Relaxed structures: Co3Pd2Ge2Si3

Hydrostatic pressure was applied to Co3Pd2Ge2Si3. The atoms and the lattice relaxed at each pressure.

Co3Pd2Ge2Si3 (Cmmm), at 2 GPa, relaxed in PBEsol:
{"group": "Cmmm", "cell": {"a": 3.831, "b": 25.573, "c": 2.628}, "sites": [["Co", "2a", 0, 0, 0], ["Co", "4i", 0, 0.3996, 0], ["Ge", "4j", 0, 0.084, 0.5], ["Pd", "4i", 0, 0.2111, 0], ["Si", "2c", 0, 0.5, 0.5], ["Si", "4j", 0, 0.323, 0.5]]}

Co3Pd2Ge2Si3 (Cmmm), at 4 GPa, relaxed in PBEsol:
{"group": "Cmmm", "cell": {"a": 3.843, "b": 25.038, "c": 2.628}, "sites": [["Co", "2a", 0, 0, 0], ["Co", "4i", 0, 0.4024, 0], ["Ge", "4j", 0, 0.0848, 0.5], ["Pd", "4i", 0, 0.2108, 0], ["Si", "2c", 0, 0.5, 0.5], ["Si", "4j", 0, 0.3234, 0.5]]}

Co3Pd2Ge2Si3 (Cmmm), at 8 GPa, relaxed in PBEsol:
{"group": "Cmmm", "cell": {"a": 3.928, "b": 22.664, "c": 2.706}, "sites": [["Co", "2a", 0, 0, 0], ["Co", "4i", 0, 0.4153, 0], ["Ge", "4j", 0, 0.0924, 0.5], ["Pd", "4i", 0, 0.2075, 0], ["Si", "2c", 0, 0.5, 0.5], ["Si", "4j", 0, 0.3228, 0.5]]}
